Relaxed structures: Zr2InC

The amount of Zn in Zr2InC was varied, by putting it in place of one In atom in cells of 32 and 16 atoms. In each cell the atoms and the lattice relaxed.

Zn substituting for In in Zr2InC (P63/mmc), 12.5% Zn, relaxed in PBEsol (VASP):
{"group": "P-6m2", "cell": {"a": 6.648, "c": 14.895}, "sites": [["C", "2i", "2/3", "1/3", 0.2476], ["C", "6n", 0.1665, 0.333, 0.2492], ["In", "1d", "1/3", "2/3", 0.5], ["In", "3j", 0.0029, 0.5014, 0], ["In", "3k", 0.3338, 0.1669, 0.5], ["Zn", "1a", 0, 0, 0], ["Zr", "2g", 0, 0, 0.3321], ["Zr", "2h", "1/3", "2/3", 0.1671], ["Zr", "6n", 0.3302, 0.1651, 0.1655], ["Zr", "6n", 0.5004, 0.0007, 0.3314]]}

Zn substituting for In in Zr2InC (P63/mmc), 25% Zn, relaxed in PBEsol (VASP):
16
Lattice="3.3193 0 0 -1.6596 2.8746 0 0 0 29.5205" pbc="T T T"
C 0 0 0.142
Zr 0 1.916 1.4
Zn 1.66 0.958 3.69
Zr 0 1.916 5.98
C 0 0 7.239
Zr 1.66 0.958 8.474
In 0 1.916 10.974
Zr 1.66 0.958 13.477
C 0 0 14.712
Zr 0 1.916 15.948
In 1.66 0.958 18.45
Zr 0 1.916 20.953
C 0 0 22.189
Zr 1.66 0.958 23.423
In 0 1.916 25.927
Zr 1.66 0.958 28.427

Zn substituting for In in Zr2InC (P63/mmc), 25% Zn, relaxed in r2SCAN (GPAW):
16
Lattice="3.3493 0 0 -1.6746 2.9006 0 0 0 29.6953" pbc="T T T"
C 0 0 0.143
Zr 0 1.934 1.414
Zn 1.675 0.967 3.712
Zr 0 1.934 6.01
C 0 0 7.281
Zr 1.675 0.967 8.519
In 0 1.934 11.038
Zr 1.675 0.967 13.558
C 0 0 14.799
Zr 0 1.934 16.041
In 1.675 0.967 18.56
Zr 0 1.934 21.078
C 0 0 22.32
Zr 1.675 0.967 23.561
In 0 1.934 26.081
Zr 1.675 0.967 28.6
